Monoclinic Ba5AsP7 from first principles

Ba5AsP7 was derived from Ca5P8 (C2/m) by replacing 12.5% of the P by As in an ordered pattern, then replacing Ca by Ba.

How was it computed?
We optimised the atoms and lattice with plane-wave r2SCAN in our DFT code, keeping the symmetry. We then ran G0W0@r2SCAN (VASP) on the result.

Computing times, on virtual CPUs of a shared AMD EPYC server
Method | k-points | One run
r2SCAN (our DFT code) | 5×5×4 | 3.2 min on 1 CPU
r2SCAN+D4 (our DFT code) | 5×5×4 | 91 s on 1 CPU
mTASK (VASP) | 5×5×4 | not given
ωB97X (VASP) | 3×3×2 | not given
HSE06 (VASP) | 3×3×2 | not given
G0W0@r2SCAN (VASP) | 3×3×2 | not given
evGW0@r2SCAN (VASP) | 3×3×2 | not given
One run is the wall time to compute the 13-atom cell from scratch, at fixed geometry with those k-points, plus any analysis of its bands, orbitals and charges, which differs between methods.

The G0W0@r2SCAN gap is rough, as its basis and k-mesh aren't fully converged. The formation energy's elemental references include orthorhombic P.

What does the calculation predict?
Property | r2SCAN | G0W0@r2SCAN
Band gap (eV) | 1.00 | 1.50
Formation energy (eV/atom) | −1.016 | n/a
Volume per atom (Å³) | 30.39 | n/a

In r2SCAN the gap is indirect; the valence edge is mainly P p. The self-consistent evGW0@r2SCAN in the program VASP gives a band gap of 1.55 eV. ωB97X typically makes a semiconductor's gap 4.2 eV too wide. The hybrid ωB97X in the program VASP disagrees on the band gap, giving 5.64 eV. mTASK in the program VASP disagrees on the band gap, giving 2.02 eV.

What is known of its stability?
At 0 K, r2SCAN finds no imaginary vibration at the zone centre.

Where are the atoms?
data_Ba5AsP7
_symmetry_space_group_name_H-M 'Cm'
_symmetry_Int_Tables_number 8
_cell_length_a 7.672
_cell_length_b 13.09
_cell_length_c 8.271
_cell_angle_alpha 90
_cell_angle_beta 107.94
_cell_angle_gamma 90
loop_
_atom_site_label
_atom_site_fract_x
_atom_site_fract_y
_atom_site_fract_z
As1 0.2932 0 0.7397
P1 0.6956 0 0.2669
P2 0.4465 0 0.3414
P3 0.5571 0 0.6571
P4 0.215 0.3595 0.7292
P5 0.2828 0.1396 0.2701
Ba1 0.0079 0 0.9908
Ba2 0.0067 0.3229 0.0055
Ba3 0.4954 0.3334 0.4974